Sc5ZrP6 (C2/m)

The starting structure is a calculated one from the Alexandria database (agm006127451).

We optimised the atoms and lattice with plane-wave r2SCAN in our DFT code, keeping the symmetry. For comparison we relaxed it with PBEsol (our DFT code) and the machine-learned potential PET-OMat-S.

Computing times, on virtual CPUs of a shared AMD EPYC server
Method | k-points | One run
r2SCAN (our DFT code) | 6×6×5 | 80 s on 1 CPU
r2SCAN (VASP) | 6×6×5 | not given
PBEsol (our DFT code) | 6×6×5 | 52 s on 1 CPU
r2SCAN+SOC (our DFT code) | 6×6×5 | 1.9 min on 2 CPUs
HSE06 (our DFT code) | 6×6×5 | 2.4 min on 6 CPUs
PET-OMat-S | n/a | under 1 s on 1 CPU
One run is the wall time to compute the 12-atom cell from scratch, at fixed geometry with those k-points, plus any analysis of its bands, orbitals and charges, which differs between methods.

The formation energy's elemental references include orthorhombic P. The density of states is a broadened average over interpolated bands, and can be 20% or more from the value at the Fermi level itself.

The crystal is monoclinic (C2/m). Its primitive cell in POSCAR format:
Sc5ZrP6
1.0
3.2504 -5.6291 -0.0007
3.2504 5.6291 -0.0007
-2.1668 0 6.1295
P Sc Zr
6 5 1
Direct
0.2503 0.2503 0.7498
0.7497 0.7497 0.2502
0.0837 0.4167 0.25
0.9163 0.5833 0.75
0.5833 0.9163 0.75
0.4167 0.0837 0.25
0 0 0
0.6667 0.3333 0
0.3333 0.6667 0
0.8334 0.1666 0.5
0.1666 0.8334 0.5
0.5 0.5 0.5

Property | r2SCAN | PBEsol | PET-OMat-S
Formation energy (eV/atom) | −1.704 | −1.563 | −1.507
Volume per atom (Å³) | 18.69 | 18.01 | 18.69
Bulk modulus (GPa) | n/a | 111 | 99
Density of states within 0.4 eV of E_F (states/eV per atom) | 0.18 | 0.20 | n/a
Shear modulus (GPa) | n/a | 73 | 64
Debye temperature from elasticity (K) | n/a | 547 | 517
Highest phonon at Γ (cm⁻¹) | n/a | 354 | 344

It has no band gap in r2SCAN, and the states at the Fermi level are mainly Sc d and Zr d. It has none in HSE06 either.

At 0 K, PBEsol finds no imaginary vibration at the zone centre.